Relaxed structures: Mg2Zn

Films of Mg2Zn were cut with (001) or (110) faces. Each has the bulk's composition, and bare surfaces. Indices refer to the conventional cell of the ordered crystal (C2/c). On the hexagonal axes of the simpler crystal in which Mg and Zn aren't told apart, (001) is of the type {0001} and (110) is of the type {11-21}. The in-plane lattice was held at the bulk's, and all atoms relaxed.

Mg2Zn (C2/c), relaxed in PBE (VASP):
{"group": "C2/c", "cell": {"a": 8.918, "b": 5.3, "c": 5.951, "beta": 123.23}, "sites": [["Mg", "8f", 0.1709, 0.4, 0.7445], ["Zn", "4e", 0, 0.0826, 0.25]]}

The (001) surface of Mg2Zn (C2/c), 12.5 Å film, relaxed in PBE (VASP):
15
Lattice="5.1868 0.0047 0 -2.4862 4.5521 0 0 0 23.0739" pbc="T T F"
Mg 0.25 2.379 6.443
Mg 2.803 3.892 6.476
Zn 2.771 0.922 6.583
Mg -0.58 4.005 9.005
Mg 4.459 1.037 9.063
Zn 1.891 2.466 9.063
Zn 0.101 2.483 11.537
Mg 2.733 3.917 11.497
Mg 2.581 0.928 11.577
Mg 4.413 1.064 14.011
Zn -0.774 4.045 14.011
Mg 1.763 2.617 14.069
Zn 2.636 4.081 16.491
Mg 2.526 0.978 16.598
Mg -0.062 2.564 16.631

The (110) surface of Mg2Zn (C2/c), 8.6 Å film, relaxed in PBE (VASP):
12
Lattice="5.1868 0.0168 0 -2.3962 5.2445 0 0 0 21.0024" pbc="T T F"
Mg 1.733 3.399 6.653
Mg 1.191 0.185 7.141
Zn -0.689 2.481 7.891
Zn 1.306 5.211 8.804
Mg 1.954 2.219 9.357
Mg -1.249 4.553 10.04
Mg -0.655 1.736 10.963
Mg 1.329 4.086 11.646
Zn 1.977 1.095 12.199
Zn -1.215 3.808 13.111
Mg 4.488 0.876 13.861
Mg 1.551 2.907 14.35
